Relaxed structures: Co3NiSi8

One point defect at a time was put into Co3NiSi8: Co vacancy (site 2 of 2); Co interstitial. The perfect cell has 24 atoms. Its lattice was held, and the atoms relaxed.

A neutral Co vacancy (site 2 of 2) in Co3NiSi8 (Cmmm), 24-atom cell, relaxed in PBEsol (VASP):
{"group": "Immm", "cell": {"a": 7.519, "b": 7.528, "c": 10.654}, "sites": [["Co", "2d", 0, 0.5, 0], ["Co", "8k", 0.25, 0.25, 0.25], ["Ni", "2b", 0, 0.5, 0.5], ["Ni", "2c", 0, 0, 0.5], ["Si", "8l", 0, 0.2488, 0.1234], ["Si", "8l", 0, 0.2496, 0.373], ["Si", "8m", 0.241, 0, 0.1229], ["Si", "8m", 0.2476, 0.5, 0.126]]}
